Relaxed structures: Cd2Hg4Se3Te3

One point defect at a time was put into Cd2Hg4Se3Te3: Te vacancy (next to 1 Cd and 3 Hg); Se-on-Te antisite (next to 1 Cd and 3 Hg); Hg vacancy (next to 1 Se and 3 Te). The perfect cell has 36 atoms. Its lattice was held, and the atoms relaxed.

Cd2Hg4Se3Te3 (Cm), relaxed in rev-vdW-DF2 (CP2K):
{"group": "Cm", "cell": {"a": 7.886, "b": 13.664, "c": 7.89, "beta": 109.47}, "sites": [["Cd", "4b", 0.1785, 0.3236, 0.5139], ["Hg", "2a", 0.1593, 0, 0.491], ["Hg", "2a", 0.1747, 0.5, 0.0074], ["Hg", "4b", 0.1558, 0.1591, 0.9876], ["Se", "2a", 0.0396, 0, 0.1237], ["Se", "4b", 0.0406, 0.1639, 0.6218], ["Te", "2a", 0.0458, 0.5, 0.6229], ["Te", "4b", 0.0404, 0.3298, 0.1293]]}

A neutral Te vacancy (next to 1 Cd and 3 Hg) in Cd2Hg4Se3Te3 (Cm), 36-atom cell, relaxed in r2SCAN (our DFT code):
35
Lattice="-1.3024 -6.7568 -7.3539 -1.3024 6.7568 -7.3539 10.3854 0 -7.348" pbc="T T T"
Se 7.711 -0.11 -21.206
Hg 7.896 -0.192 -18.519
Te 2.65 0.062 -17.451
Se 6.554 2.128 -17.46
Se 6.508 -2.231 -17.439
Hg 6.436 2.157 -14.686
Hg 2.634 0.213 -14.579
Hg 7.061 -2.28 -14.544
Se 5.175 -0.041 -13.856
Te 5.291 -4.307 -13.785
Te 9.129 2.186 -13.808
Te 5.156 4.516 -13.769
Te 1.334 -2.191 -13.729
Te 1.225 2.488 -13.725
Hg 4.999 0.027 -11.223
Cd 9.108 2.406 -10.981
Cd 5.335 -4.325 -10.918
Cd 1.364 -2.352 -10.877
Cd 5.294 4.416 -10.917
Cd 1.296 2.382 -10.848
Cd 9.185 -2.419 -10.349
Se -0.008 -4.542 -10.171
Te 7.759 -0.009 -10.231
Se 0.074 4.655 -10.174
Se 3.917 -2.196 -10.1
Se 3.891 2.261 -10.134
Te 0.033 -0.018 -9.965
Hg 0.202 -5.113 -7.605
Hg 0.058 4.481 -7.486
Hg 3.861 -1.833 -7.402
Hg -1.276 -0.564 -7.39
Hg 7.723 0.077 -7.412
Hg 3.838 2.22 -7.424
Se 2.345 0.149 -6.605
Hg 2.792 0.196 -4.043

A neutral Te vacancy (next to 1 Cd and 3 Hg) in Cd2Hg4Se3Te3 (Cm), 36-atom cell, relaxed in PBEsol (our DFT code):
35
Lattice="-1.2964 -6.6998 -7.283 -1.2964 6.6998 -7.283 10.2796 0 -7.2669" pbc="T T T"
Se 7.648 -0.077 -20.96
Hg 7.855 -0.067 -18.285
Se 6.431 -2.163 -17.317
Te 2.581 0.059 -17.326
Se 6.471 2.139 -17.281
Hg 6.661 -2.151 -14.557
Hg 8.948 -0.705 -14.512
Hg 2.609 0.137 -14.507
Hg 6.466 2.174 -14.535
Se 5.126 0.022 -13.698
Te 9.118 2.121 -13.678
Te 5.206 -4.319 -13.642
Te 1.325 -2.2 -13.612
Te 1.258 2.415 -13.582
Te 5.106 4.467 -13.645
Hg 4.979 0.015 -11.055
Cd 9.029 2.42 -10.895
Cd 5.254 -4.289 -10.809
Cd 1.344 -2.282 -10.798
Cd 5.209 4.381 -10.826
Cd 1.299 2.334 -10.736
Cd 9.097 -2.368 -10.266
Se -0.005 -4.473 -10.079
Te 7.703 0.028 -10.121
Se 0.084 4.601 -10.057
Se 3.873 -2.175 -9.988
Se 3.865 2.236 -10.013
Te 0.053 -0.007 -9.782
Hg 0.223 -5.036 -7.54
Hg 0.029 4.475 -7.368
Hg 3.788 -1.87 -7.301
Hg 7.699 0.049 -7.321
Hg 3.814 2.134 -7.313
Se 2.279 0.116 -6.548
Hg 2.645 0.139 -3.972

A neutral Se-on-Te antisite (next to 1 Cd and 3 Hg) in Cd2Hg4Se3Te3 (Cm), 36-atom cell, relaxed in r2SCAN (our DFT code):
36
Lattice="-1.3024 -6.7568 -7.3539 -1.3024 6.7568 -7.3539 10.3854 0 -7.348" pbc="T T T"
Se 7.767 0.023 -21.159
Hg 7.745 -0.014 -18.462
Te 2.617 0.004 -17.473
Se 6.498 2.23 -17.529
Se 6.504 -2.204 -17.432
Hg 6.456 2.169 -14.838
Hg 6.535 -2.159 -14.717
Hg 2.646 0 -14.644
Te 5.196 -4.465 -13.779
Te 1.259 -2.294 -13.768
Se 9.072 -2.307 -13.776
Se 5.207 0.003 -13.812
Te 9.073 2.276 -13.763
Te 5.18 4.449 -13.751
Te 1.267 2.305 -13.746
Cd 9.134 -2.382 -11.093
Hg 5.148 0.013 -11.108
Cd 5.242 -4.364 -10.936
Cd 1.343 -2.387 -10.925
Cd 1.338 2.381 -10.901
Cd 9.137 2.399 -10.921
Cd 5.264 4.367 -10.898
Te 7.823 -0.018 -10.164
Se -0.041 4.548 -10.158
Se -0.017 -4.531 -10.089
Se 3.89 -2.203 -10.12
Te 0.007 -0.014 -10.089
Se 3.888 2.21 -10.111
Hg -0.076 4.606 -7.462
Hg -0.076 -4.525 -7.384
Hg 3.847 -2.139 -7.42
Hg 3.839 2.145 -7.409
Hg -0.022 -0.097 -7.258
Hg 7.833 -0.027 -7.338
Se 2.548 -0.007 -6.425
Hg 2.551 0.01 -3.716

A neutral Se-on-Te antisite (next to 1 Cd and 3 Hg) in Cd2Hg4Se3Te3 (Cm), 36-atom cell, relaxed in PBEsol (our DFT code):
36
Lattice="-1.2964 -6.6998 -7.283 -1.2964 6.6998 -7.283 10.2796 0 -7.2669" pbc="T T T"
Se 7.679 0.023 -20.943
Hg 7.646 -0.01 -18.27
Se 6.428 -2.185 -17.256
Te 2.574 0.003 -17.304
Se 6.421 2.212 -17.346
Hg 6.378 2.151 -14.678
Hg 6.46 -2.145 -14.569
Hg 2.616 0 -14.503
Se 5.147 0 -13.669
Te 5.132 -4.431 -13.639
Te 1.236 -2.272 -13.633
Se 8.973 -2.283 -13.634
Te 1.244 2.28 -13.612
Te 8.975 2.252 -13.622
Te 5.119 4.416 -13.612
Cd 9.035 -2.356 -10.973
Hg 5.082 0.01 -10.989
Cd 5.181 -4.332 -10.827
Cd 1.319 -2.362 -10.821
Cd 1.316 2.358 -10.797
Cd 9.039 2.375 -10.811
Cd 5.203 4.334 -10.792
Te 7.737 -0.015 -10.058
Se -0.048 4.509 -10.056
Se -0.025 -4.493 -9.99
Se 3.845 -2.185 -10.015
Te -0.003 -0.013 -9.996
Se 3.843 2.191 -10.008
Hg -0.081 4.563 -7.385
Hg -0.085 -4.482 -7.311
Hg 3.802 -2.127 -7.34
Hg 7.761 -0.023 -7.258
Hg 3.794 2.129 -7.334
Hg -0.019 -0.096 -7.192
Se 2.521 -0.007 -6.359
Hg 2.515 0.01 -3.675

A neutral Se-on-Te antisite (next to 1 Cd and 3 Hg) in Cd2Hg4Se3Te3 (Cm), 36-atom cell, relaxed in rev-vdW-DF2 (CP2K):
36
Lattice="-1.314 -6.832 -7.4385 -1.314 6.832 -7.4385 10.5145 0 -7.439" pbc="T T T"
Se 7.882 0.023 -21.408
Hg 7.85 -0.016 -18.677
Te 2.664 0.005 -17.679
Se 6.587 2.258 -17.74
Se 6.586 -2.236 -17.648
Hg 6.54 2.191 -15.015
Hg 6.619 -2.183 -14.905
Hg 2.688 0.001 -14.813
Se 5.279 0.001 -13.972
Te 5.261 -4.513 -13.93
Te 1.28 -2.32 -13.919
Se 9.18 -2.338 -13.929
Te 1.288 2.332 -13.897
Te 9.19 2.299 -13.921
Te 5.248 4.499 -13.908
Cd 9.246 -2.404 -11.22
Hg 5.217 0.008 -11.234
Cd 5.315 -4.421 -11.064
Cd 1.369 -2.404 -11.053
Cd 9.253 2.42 -11.057
Cd 1.361 2.403 -11.028
Cd 5.326 4.424 -11.036
Te 7.934 -0.016 -10.285
Se -0.037 4.592 -10.285
Se -0.012 -4.571 -10.212
Se 3.944 -2.237 -10.243
Te 0.023 -0.013 -10.204
Se 3.941 2.241 -10.239
Hg -0.074 4.654 -7.559
Hg -0.076 -4.569 -7.477
Hg 3.893 -2.159 -7.51
Hg 3.887 2.169 -7.507
Hg 7.942 -0.021 -7.419
Hg -0.022 -0.11 -7.336
Se 2.579 -0.004 -6.5
Hg 2.578 0.014 -3.758

A neutral Hg vacancy (next to 1 Se and 3 Te) in Cd2Hg4Se3Te3 (Cm), 36-atom cell, relaxed in r2SCAN (our DFT code):
35
Lattice="-1.3024 -6.7568 -7.3539 -1.3024 6.7568 -7.3539 10.3854 0 -7.348" pbc="T T T"
Se 7.786 0 -21.162
Hg 7.935 0 -18.451
Se 6.497 -2.204 -17.501
Te 2.579 0 -17.502
Se 6.497 2.204 -17.501
Hg 6.612 -2.164 -14.772
Hg 6.612 2.164 -14.772
Hg 2.644 0 -14.674
Te 5.181 -4.432 -13.772
Se 5.193 0 -13.817
Te 5.181 4.432 -13.772
Te 1.246 -2.283 -13.745
Te 1.246 2.283 -13.745
Hg 5.121 0 -11.095
Cd 9.132 -2.404 -11.039
Cd 9.132 2.404 -11.039
Cd 5.242 -4.348 -10.906
Cd 1.27 -2.294 -10.879
Cd 1.27 2.294 -10.879
Cd 5.242 4.348 -10.906
Se -0.019 -4.549 -10.132
Se 3.859 -2.207 -10.08
Te 7.812 0 -10.144
Se 3.859 2.207 -10.08
Se -0.019 4.549 -10.132
Te -0.009 0 -9.8
Hg -0.156 -4.483 -7.422
Hg -0.156 4.483 -7.422
Hg 3.795 -2.068 -7.336
Hg 7.832 0 -7.31
Hg 3.795 2.068 -7.336
Te -1.146 -2.033 -6.518
Se 2.358 0 -6.527
Te -1.146 2.033 -6.518
Hg 2.531 0 -3.886

A neutral Hg vacancy (next to 1 Se and 3 Te) in Cd2Hg4Se3Te3 (Cm), 36-atom cell, relaxed in PBEsol (our DFT code):
35
Lattice="-1.2964 -6.6998 -7.283 -1.2964 6.6998 -7.283 10.2796 0 -7.2669" pbc="T T T"
Se 7.712 0 -20.931
Hg 7.826 0 -18.238
Se 6.424 -2.191 -17.324
Te 2.527 0 -17.332
Se 6.424 2.191 -17.324
Hg 6.535 -2.154 -14.618
Hg 6.535 2.154 -14.618
Hg 2.604 0 -14.527
Se 5.137 0 -13.679
Te 5.121 -4.399 -13.634
Te 1.223 -2.264 -13.598
Te 1.223 2.264 -13.598
Te 5.121 4.399 -13.634
Cd 9.038 -2.378 -10.957
Hg 5.066 0 -10.984
Cd 9.038 2.378 -10.957
Cd 5.179 -4.319 -10.801
Cd 1.238 -2.26 -10.762
Cd 1.238 2.26 -10.762
Cd 5.179 4.319 -10.801
Se -0.031 -4.509 -10.029
Se 3.814 -2.185 -9.976
Te 7.737 0 -10.044
Se 3.814 2.185 -9.976
Se -0.031 4.509 -10.029
Te -0.026 0 -9.649
Hg -0.16 -4.437 -7.338
Hg 3.748 -2.05 -7.264
Hg 3.748 2.05 -7.264
Hg -0.16 4.437 -7.338
Hg 7.776 0 -7.234
Te -1.115 -1.97 -6.486
Se 2.297 0 -6.471
Te -1.115 1.97 -6.486
Hg 2.48 0 -3.846

A neutral Hg vacancy (next to 1 Se and 3 Te) in Cd2Hg4Se3Te3 (Cm), 36-atom cell, relaxed in rev-vdW-DF2 (CP2K):
35
Lattice="-1.314 -6.832 -7.4385 -1.314 6.832 -7.4385 10.5145 0 -7.439" pbc="T T T"
Se 7.916 0 -21.393
Hg 8.043 0 -18.633
Se 6.589 -2.24 -17.719
Te 2.602 0 -17.719
Se 6.589 2.24 -17.719
Hg 6.711 -2.188 -14.952
Hg 6.711 2.188 -14.952
Hg 2.684 0 -14.848
Se 5.27 0 -13.984
Te 5.247 -4.48 -13.928
Te 1.268 -2.312 -13.885
Te 1.268 2.312 -13.885
Te 5.247 4.48 -13.928
Cd 9.244 -2.419 -11.197
Hg 5.185 0 -11.224
Cd 9.244 2.419 -11.197
Cd 5.31 -4.411 -11.037
Cd 1.289 -2.296 -10.991
Cd 1.289 2.296 -10.991
Cd 5.31 4.411 -11.037
Se -0.02 -4.586 -10.258
Te 7.923 0 -10.265
Se -0.02 4.586 -10.258
Se 3.913 -2.24 -10.201
Se 3.913 2.24 -10.201
Te 0.014 0 -9.832
Hg -0.148 -4.527 -7.513
Hg -0.148 4.527 -7.513
Hg 3.833 -2.07 -7.431
Hg 7.956 0 -7.388
Hg 3.833 2.07 -7.431
Te -1.117 -1.995 -6.608
Se 2.294 0 -6.642
Te -1.117 1.995 -6.608
Hg 2.529 0 -3.951
